RuCd2Al (Pm)

This crystal was derived from NiCd2Al (Pm; itself made from AuAl by substitution) by replacing Ni by Ru.

The geometry is from PBEsol (Quantum ESPRESSO, 45 Ry cutoff) under symmetry constraints. Values from the machine-learned potential MACE-MPA-0 follow a separate relaxation.

Computing times, on virtual CPUs of a shared server
Method | k-points | One run
PBEsol (Quantum ESPRESSO) | 6×13×6 | 86 s on 16 CPUs
MACE-MPA-0 | n/a | under 1 s on 1 CPU
One run is the wall time to compute the 8-atom cell from scratch, at fixed geometry with those k-points, plus any analysis of its bands, orbitals and charges, which differs between methods.

A machine-learned potential finds that this structure, once disturbed, distorts and gains at least 97 meV per atom. The density of states is a broadened average over interpolated bands, and can be 20% or more from the value at the Fermi level itself.

{"space_group": "Pm (No. 6)", "abc_angstrom": [7.002, 3.027, 7.027], "angles": [90, 94.59, 90], "sites": [["Al", "1b", 0.6369, 0.5, 0.7942], ["Al", "1a", 0.5269, 0, 0.1612], ["Ru", "1a", 0.6253, 0, 0.5137], ["Ru", "1a", 0.8333, 0, 0.0024], ["Cd", "1b", 0.8836, 0.5, 0.3267], ["Cd", "1a", 0.0108, 0, 0.6745], ["Cd", "1b", 0.3038, 0.5, 0.4932], ["Cd", "1b", 0.1794, 0.5, 0.0342]]}

At 0 K, MACE-MPA-0 finds no imaginary vibration in a supercell of 64 atoms. In PBEsol it is unstable against its elements.

Formation energy (eV/atom): PBEsol gives 0.093, MACE-MPA-0 gives 0.027
Volume per atom (Å³): PBEsol gives 18.56, MACE-MPA-0 gives 19.93
Bulk modulus (GPa): MACE-MPA-0 gives 56
Density of states at E_F (states/eV per atom): PBEsol gives 0.70

It has no band gap in PBEsol.